Relaxed structures: Pd12NiSn3

One point defect at a time was put into Pd12NiSn3: Pd vacancy (site 1 of 5); N interstitial. The perfect cell has 32 atoms. Its lattice was held, and the atoms relaxed.

Pd12NiSn3 (P4/mmm), relaxed in r2SCAN:
{"group": "P4/mmm", "cell": {"a": 3.994, "c": 15.538}, "sites": [["Ni", "1a", 0, 0, 0], ["Pd", "1c", 0.5, 0.5, 0], ["Pd", "1d", 0.5, 0.5, 0.5], ["Pd", "2h", 0.5, 0.5, 0.2433], ["Pd", "4i", 0, 0.5, 0.1166], ["Pd", "4i", 0, 0.5, 0.371], ["Sn", "1b", 0, 0, 0.5], ["Sn", "2g", 0, 0, 0.2417]]}

Pd12NiSn3 (P4/mmm), relaxed in r2SCAN+rVV10:
{"group": "P4/mmm", "cell": {"a": 3.975, "c": 15.475}, "sites": [["Ni", "1a", 0, 0, 0], ["Pd", "1c", 0.5, 0.5, 0], ["Pd", "1d", 0.5, 0.5, 0.5], ["Pd", "2h", 0.5, 0.5, 0.2434], ["Pd", "4i", 0, 0.5, 0.1165], ["Pd", "4i", 0, 0.5, 0.371], ["Sn", "1b", 0, 0, 0.5], ["Sn", "2g", 0, 0, 0.2418]]}

A neutral Pd vacancy (site 1 of 5) in Pd12NiSn3 (P4/mmm), 32-atom cell, spin-polarized, relaxed in r2SCAN:
{"group": "I4/mmm", "cell": {"a": 5.648, "c": 31.075}, "sites": [["Ni", "4c", 0, 0.5, 0], ["Pd", "2a", 0, 0, 0], ["Pd", "4e", 0, 0, 0.1191], ["Pd", "4e", 0, 0, 0.2502], ["Pd", "4e", 0, 0, 0.3797], ["Pd", "16m", 0.2435, 0.2435, 0.4453], ["Pd", "16m", 0.2495, 0.2495, 0.1847], ["Sn", "4d", 0, 0.5, 0.25], ["Sn", "8g", 0, 0.5, 0.1195]]}

A neutral Pd vacancy (site 1 of 5) in Pd12NiSn3 (P4/mmm), 32-atom cell, spin-polarized, relaxed in PBEsol:
{"group": "I4/mmm", "cell": {"a": 5.603, "c": 30.924}, "sites": [["Ni", "4c", 0, 0.5, 0], ["Pd", "2a", 0, 0, 0], ["Pd", "4e", 0, 0, 0.1183], ["Pd", "4e", 0, 0, 0.2502], ["Pd", "4e", 0, 0, 0.3802], ["Pd", "16m", 0.243, 0.243, 0.4454], ["Pd", "16m", 0.2494, 0.2494, 0.1844], ["Sn", "4d", 0, 0.5, 0.25], ["Sn", "8g", 0, 0.5, 0.1192]]}

A neutral Pd vacancy (site 1 of 5) in Pd12NiSn3 (P4/mmm), 32-atom cell, spin-polarized, relaxed in r2SCAN+rVV10:
{"group": "I4/mmm", "cell": {"a": 5.622, "c": 30.95}, "sites": [["Ni", "4c", 0, 0.5, 0], ["Pd", "2a", 0, 0, 0], ["Pd", "4e", 0, 0, 0.1189], ["Pd", "4e", 0, 0, 0.2502], ["Pd", "4e", 0, 0, 0.3797], ["Pd", "16m", 0.2432, 0.2432, 0.4454], ["Pd", "16m", 0.2494, 0.2494, 0.1847], ["Sn", "4d", 0, 0.5, 0.25], ["Sn", "8g", 0, 0.5, 0.1194]]}

A neutral N interstitial in Pd12NiSn3 (P4/mmm), 32-atom cell, relaxed in r2SCAN:
{"group": "Fmmm", "cell": {"a": 7.988, "b": 7.988, "c": 31.075}, "sites": [["N", "4a", 0, 0, 0], ["Ni", "8g", 0.2326, 0, 0], ["Pd", "8c", 0, 0.25, 0.25], ["Pd", "8h", 0, 0.245, 0.5], ["Pd", "8i", 0, 0, 0.0659], ["Pd", "8i", 0, 0, 0.1855], ["Pd", "8i", 0, 0, 0.3124], ["Pd", "8i", 0, 0, 0.4421], ["Pd", "16j", 0.25, 0.25, 0.0606], ["Pd", "16j", 0.25, 0.25, 0.1866], ["Pd", "16m", 0, 0.2443, 0.376], ["Sn", "8d", 0.25, 0, 0.25], ["Sn", "16n", 0.2436, 0, 0.3775]]}

A neutral N interstitial in Pd12NiSn3 (P4/mmm), 32-atom cell, relaxed in PBEsol:
{"group": "Fmmm", "cell": {"a": 7.924, "b": 7.924, "c": 30.924}, "sites": [["N", "4a", 0, 0, 0], ["Ni", "8g", 0.2358, 0, 0], ["Pd", "8c", 0, 0.25, 0.25], ["Pd", "8h", 0, 0.2456, 0.5], ["Pd", "8i", 0, 0, 0.0653], ["Pd", "8i", 0, 0, 0.1857], ["Pd", "8i", 0, 0, 0.3126], ["Pd", "8i", 0, 0, 0.4421], ["Pd", "16j", 0.25, 0.25, 0.0605], ["Pd", "16j", 0.25, 0.25, 0.1866], ["Pd", "16m", 0, 0.2456, 0.3761], ["Sn", "8d", 0.25, 0, 0.25], ["Sn", "16n", 0.244, 0, 0.3774]]}

A neutral N interstitial in Pd12NiSn3 (P4/mmm), 32-atom cell, relaxed in r2SCAN+rVV10:
{"group": "Fmmm", "cell": {"a": 7.95, "b": 7.95, "c": 30.95}, "sites": [["N", "4a", 0, 0, 0], ["Ni", "8g", 0.2341, 0, 0], ["Pd", "8c", 0, 0.25, 0.25], ["Pd", "8h", 0, 0.2444, 0.5], ["Pd", "8i", 0, 0, 0.0658], ["Pd", "8i", 0, 0, 0.1855], ["Pd", "8i", 0, 0, 0.3124], ["Pd", "8i", 0, 0, 0.4419], ["Pd", "16j", 0.25, 0.25, 0.0605], ["Pd", "16j", 0.25, 0.25, 0.1866], ["Pd", "16m", 0, 0.2447, 0.376], ["Sn", "8d", 0.25, 0, 0.25], ["Sn", "16n", 0.2438, 0, 0.3774]]}
